Relaxed structures: Pb6SSe3Te2

One point defect at a time was put into Pb6SSe3Te2: Se-on-Pb antisite (site 2 of 2); Pb interstitial. The perfect cell has 36 atoms. Its lattice was held, and the atoms relaxed.

Pb6SSe3Te2 (C2/m), relaxed in HSE06:
{"group": "C2/m", "cell": {"a": 7.662, "b": 13.298, "c": 7.663, "beta": 109.63}, "sites": [["Pb", "4i", 0.2299, 0.5, 0.7516], ["Pb", "8j", 0.2464, 0.3408, 0.261], ["S", "2b", 0, 0.5, 0], ["Se", "2c", 0, 0, 0.5], ["Se", "4h", 0, 0.325, 0.5], ["Te", "4g", 0, 0.1653, 0]]}

Pb6SSe3Te2 (C2/m), relaxed in PBEsol:
{"group": "C2/m", "cell": {"a": 7.576, "b": 13.142, "c": 7.575, "beta": 109.63}, "sites": [["Pb", "4i", 0.2292, 0.5, 0.7454], ["Pb", "8j", 0.244, 0.3414, 0.2584], ["S", "2b", 0, 0.5, 0], ["Se", "2c", 0, 0, 0.5], ["Se", "4h", 0, 0.3241, 0.5], ["Te", "4g", 0, 0.165, 0]]}

Pb6SSe3Te2 (C2/m), relaxed in r2SCAN+rVV10:
{"group": "C2/m", "cell": {"a": 7.624, "b": 13.236, "c": 7.626, "beta": 109.64}, "sites": [["Pb", "4i", 0.2295, 0.5, 0.7477], ["Pb", "8j", 0.245, 0.3412, 0.2596], ["S", "2b", 0, 0.5, 0], ["Se", "2c", 0, 0, 0.5], ["Se", "4h", 0, 0.3245, 0.5], ["Te", "4g", 0, 0.1651, 0]]}

A neutral Se-on-Pb antisite (site 2 of 2) in Pb6SSe3Te2 (C2/m), 36-atom cell, relaxed in HSE06:
36
Lattice="1.2585 -6.6491 7.2172 1.2585 6.6491 7.2172 -10.235 0 7.2198" pbc="T T T"
Se -1.382 -0.018 3.793
Pb 0.139 -2.149 5.164
Pb 0.016 2.172 5.293
Pb -3.959 -0.032 5.418
S -6.638 0.344 7.105
Te 1.164 -4.365 7.276
Te -2.575 2.211 7.324
Te 1.27 4.45 7.308
Te -2.619 -2.359 7.377
S 1.198 0.053 7.447
Se -4.926 -2.359 8.505
Pb -8.743 0.084 8.881
Pb -5.286 2.061 8.924
Pb -1.106 0.015 9.011
Pb -1.387 4.587 9.043
Pb -1.363 -4.682 9.118
Se -7.722 -2.062 10.849
Se -3.951 -0.032 10.861
Se 0.025 2.294 10.884
Se -7.688 2.383 10.924
Se -3.859 4.298 10.907
Se -0.03 -2.302 10.957
Se -3.767 -4.535 11.06
Pb -2.599 2.069 12.344
Pb -6.417 -0.045 12.36
Pb -6.355 -4.465 12.53
Pb -2.59 -2.258 12.463
Pb -6.396 4.545 12.495
Pb 1.206 -0.036 12.577
Te -5.175 -2.099 14.522
S -1.329 -0.046 14.645
Te -4.964 2.364 14.613
Pb -7.791 -2.105 16.28
Pb -3.592 -0.036 16.26
Pb -7.849 2.033 16.256
Se -6.535 0.022 18.174

A neutral Se-on-Pb antisite (site 2 of 2) in Pb6SSe3Te2 (C2/m), 36-atom cell, relaxed in PBEsol:
36
Lattice="1.2444 -6.5711 7.1349 1.2444 6.5711 7.1349 -10.1191 0 7.1372" pbc="T T T"
Se -1.352 -0.023 3.722
Pb 0.186 -2.09 5.132
Pb 0.046 2.099 5.265
Pb -3.957 -0.047 5.356
S -6.539 0.267 6.985
Te 1.152 -4.325 7.168
Te -2.547 2.169 7.229
Te 1.219 4.409 7.213
Te -2.621 -2.307 7.29
S 1.218 0.041 7.258
Se -4.867 -2.224 8.627
Pb -8.645 0.081 8.816
Pb -1.068 -0.017 8.909
Pb -5.203 2.014 8.855
Pb -1.36 -4.614 9.011
Pb -1.385 4.522 8.961
Se -3.906 -0.113 10.647
Se -7.559 -2.071 10.656
Se -0.043 -2.298 10.792
Se -0.028 2.315 10.764
Se -7.601 2.357 10.792
Se -3.854 4.206 10.763
Se -3.732 -4.467 10.896
Pb -6.338 -0.03 12.256
Pb -2.552 1.991 12.271
Pb -6.282 -4.408 12.371
Pb -2.529 -2.214 12.363
Pb 1.145 -0.029 12.427
Pb -6.298 4.547 12.41
Te -5.117 -2.089 14.344
S -1.351 -0.032 14.364
Te -4.946 2.426 14.514
Pb -7.686 -2.102 16.112
Pb -3.581 -0.014 16.097
Pb -7.726 2.032 16.065
Se -6.46 0.04 17.917

A neutral Se-on-Pb antisite (site 2 of 2) in Pb6SSe3Te2 (C2/m), 36-atom cell, relaxed in r2SCAN:
36
Lattice="1.2598 -6.6596 7.2282 1.2598 6.6596 7.2282 -10.2505 0 7.2316" pbc="T T T"
Se -1.384 -0.017 3.8
Pb 0.146 -2.148 5.17
Pb 0.02 2.165 5.304
Pb -3.975 -0.04 5.433
S -6.65 0.34 7.111
Te 1.162 -4.371 7.287
Te -2.58 2.213 7.339
Te 1.268 4.46 7.323
Te -2.604 -2.355 7.384
S 1.206 0.052 7.444
Se -4.931 -2.36 8.516
Pb -8.757 0.084 8.901
Pb -5.295 2.055 8.939
Pb -1.106 0.012 9.028
Pb -1.371 -4.69 9.131
Pb -1.393 4.595 9.058
Se -7.718 -2.066 10.852
Se -3.953 -0.033 10.875
Se 0.019 2.304 10.904
Se -7.699 2.392 10.946
Se -3.867 4.301 10.93
Se -0.033 -2.308 10.975
Se -3.776 -4.542 11.079
Pb -6.429 -0.04 12.385
Pb -2.596 2.067 12.371
Pb -6.368 -4.467 12.537
Pb -2.593 -2.258 12.482
Pb -6.4 4.56 12.523
Pb 1.196 -0.037 12.597
Te -5.185 -2.102 14.546
Te -4.989 2.359 14.637
S -1.337 -0.041 14.652
Pb -7.804 -2.11 16.306
Pb -3.604 -0.034 16.291
Pb -7.857 2.035 16.282
Se -6.545 0.025 18.2

A neutral Se-on-Pb antisite (site 2 of 2) in Pb6SSe3Te2 (C2/m), 36-atom cell, relaxed in r2SCAN+rVV10:
36
Lattice="1.2512 -6.6179 7.1816 1.2512 6.6179 7.1816 -10.1846 0 7.1857" pbc="T T T"
Se -1.368 -0.018 3.758
Pb 0.16 -2.118 5.151
Pb 0.033 2.129 5.294
Pb -3.978 -0.036 5.41
S -6.605 0.317 7.057
Te 1.154 -4.349 7.226
Te -2.582 -2.335 7.314
Te -2.564 2.191 7.286
Te 1.25 4.439 7.266
S 1.209 0.05 7.354
Se -4.896 -2.333 8.486
Pb -8.713 0.09 8.871
Pb -5.25 2.04 8.909
Pb -1.093 -0.003 8.975
Pb -1.388 4.562 9.013
Pb -1.365 -4.643 9.084
Se -7.65 -2.068 10.757
Se -3.923 -0.055 10.781
Se 0.004 2.309 10.824
Se -3.854 4.257 10.847
Se -0.041 -2.309 10.885
Se -7.649 2.381 10.873
Se -3.758 -4.504 10.995
Pb -6.387 -0.04 12.319
Pb -2.565 2.026 12.317
Pb -2.565 -2.228 12.43
Pb -6.332 -4.429 12.456
Pb 1.162 -0.034 12.526
Pb -6.347 4.562 12.474
Te -5.154 -2.095 14.448
S -1.344 -0.037 14.507
Te -4.974 2.353 14.543
Pb -7.748 -2.107 16.219
Pb -3.594 -0.031 16.204
Pb -7.793 2.034 16.181
Se -6.499 0.031 18.061

A neutral Pb interstitial in Pb6SSe3Te2 (C2/m), 36-atom cell, relaxed in HSE06:
37
Lattice="1.2585 -6.6491 7.2172 1.2585 6.6491 7.2172 -10.235 0 7.2198" pbc="T T T"
Se -1.667 0.272 3.727
Pb -0.077 -2.164 4.01
Pb -4.011 0.153 5.394
Pb 0.074 2.21 5.417
Pb 0.243 -1.924 7.001
Te -2.8 -2.172 7.058
Te -2.555 2.199 7.292
S -6.482 -0.078 7.411
Pb -1.48 4.691 9.021
Pb -1.461 -4.429 9.114
Pb -5.186 -2.114 9.133
Pb -8.634 -0.032 9.08
Pb -5.142 2.162 9.165
Pb -1.378 -0.107 9.258
Se -3.862 -4.273 10.828
Se -3.813 -0.046 10.837
Se -3.86 4.267 10.834
Se -0.116 -2.323 10.905
Se -0.085 1.897 10.9
Se -7.652 2.324 10.905
Se -7.428 -2.412 11.068
Pb -2.587 2.156 12.51
Pb -6.329 -4.545 12.679
Pb -2.574 -2.171 12.686
Pb 0.979 -0.122 12.743
Pb -6.46 0.026 12.665
Pb -6.339 4.571 12.718
S -8.653 0.479 14.272
Te -8.871 -4.758 14.52
Te -5.19 -2.213 14.548
S -1.297 -0.075 14.505
Te -5.082 2.17 14.525
Te -8.918 4.392 14.544
Pb -7.69 2.074 16.312
Pb -3.863 0.009 16.405
Pb -7.698 -2.259 16.603
Se -6.36 -0.081 18.095

A neutral Pb interstitial in Pb6SSe3Te2 (C2/m), 36-atom cell, relaxed in PBEsol:
37
Lattice="1.2444 -6.5711 7.1349 1.2444 6.5711 7.1349 -10.1191 0 7.1372" pbc="T T T"
Se -1.372 0.137 3.549
Pb -0.139 -2.225 4.538
Pb -3.948 0.056 5.226
Pb 0.007 2.233 5.272
Te -2.7 -2.215 6.98
S -6.324 0.001 7.211
Te -2.548 2.143 7.151
Pb 0.34 -1.757 7.489
Pb -1.467 -4.538 8.882
Pb -5.161 -2.117 8.949
Pb -1.412 4.521 8.92
Pb -8.614 -0.01 9.006
Pb -5.113 2.088 9.024
Pb -1.575 0.006 9.204
Se -0.145 2.041 10.584
Se -3.833 -4.241 10.704
Se -0.148 -2.292 10.701
Se -3.82 4.228 10.723
Se -7.501 -2.331 10.805
Se -3.916 -0.069 10.772
Se -7.498 2.247 10.86
Pb 1.035 -0.107 12.433
Pb -2.555 2.032 12.426
Pb -6.229 -4.483 12.519
Pb -2.483 -2.149 12.492
Pb -6.453 -0.044 12.523
Pb -6.202 4.535 12.589
S -8.623 0.568 14.082
Te -8.844 -4.641 14.271
S -1.338 -0.058 14.309
Te -5.058 2.136 14.312
Te -5.097 -2.194 14.365
Te -8.845 4.414 14.367
Pb -3.697 -0.001 16.197
Pb -7.607 2.118 16.155
Pb -7.333 -2.243 16.494
Se -6.333 -0.012 17.936

A neutral Pb interstitial in Pb6SSe3Te2 (C2/m), 36-atom cell, relaxed in r2SCAN:
37
Lattice="1.2598 -6.6596 7.2282 1.2598 6.6596 7.2282 -10.2505 0 7.2316" pbc="T T T"
Se -1.673 0.276 3.724
Pb -0.077 -2.156 4.026
Pb -4.03 0.155 5.4
Pb 0.07 2.209 5.419
Pb 0.241 -1.925 7.023
Te -2.81 -2.172 7.064
Te -2.559 2.199 7.304
S -6.49 -0.075 7.427
Pb -1.483 4.696 9.039
Pb -1.472 -4.441 9.116
Pb -5.199 -2.116 9.143
Pb -8.655 -0.028 9.103
Pb -5.154 2.156 9.178
Pb -1.366 -0.111 9.27
Se -3.867 -4.271 10.843
Se -0.122 -2.327 10.931
Se -3.818 -0.049 10.852
Se -0.076 1.908 10.913
Se -7.662 2.334 10.924
Se -3.866 4.269 10.851
Se -7.44 -2.425 11.084
Pb -2.586 2.15 12.529
Pb -6.332 -4.558 12.701
Pb -2.581 -2.174 12.705
Pb -6.468 0.019 12.674
Pb -6.343 4.577 12.739
Pb 0.982 -0.121 12.757
S -8.665 0.475 14.29
Te -8.887 -4.762 14.54
S -1.305 -0.067 14.534
Te -5.086 2.168 14.543
Te -5.203 -2.214 14.578
Te -8.932 4.399 14.563
Pb -7.699 2.074 16.339
Pb -3.86 0.005 16.432
Pb -7.711 -2.251 16.636
Se -6.372 -0.076 18.131

A neutral Pb interstitial in Pb6SSe3Te2 (C2/m), 36-atom cell, relaxed in r2SCAN+rVV10:
37
Lattice="1.2512 -6.6179 7.1816 1.2512 6.6179 7.1816 -10.1846 0 7.1857" pbc="T T T"
Se -1.673 0.285 3.705
Pb -0.078 -2.134 3.997
Pb -4.038 0.146 5.356
Pb 0.056 2.195 5.384
Te -2.801 -2.148 7.01
Pb 0.241 -1.912 6.974
Te -2.552 2.185 7.258
S -6.449 -0.064 7.392
Pb -1.452 -4.413 9.024
Pb -1.466 4.646 8.986
Pb -5.168 -2.105 9.086
Pb -8.617 -0.038 9.075
Pb -5.135 2.132 9.115
Pb -1.359 -0.108 9.192
Se -3.838 -4.235 10.759
Se -3.799 -0.046 10.789
Se -0.087 1.912 10.826
Se -3.846 4.244 10.79
Se -0.117 -2.31 10.857
Se -7.616 2.33 10.865
Se -7.387 -2.418 11.023
Pb -2.559 2.109 12.469
Pb -6.266 -4.552 12.626
Pb -2.559 -2.154 12.616
Pb 1.016 -0.125 12.648
Pb -6.431 0.021 12.586
Pb -6.299 4.535 12.655
S -8.614 0.477 14.221
S -1.307 -0.054 14.441
Te -8.818 -4.736 14.451
Te -5.168 -2.198 14.481
Te -5.06 2.155 14.452
Te -8.882 4.376 14.475
Pb -3.799 -0.003 16.316
Pb -7.638 2.066 16.266
Pb -7.668 -2.227 16.51
Se -6.353 -0.074 18.024
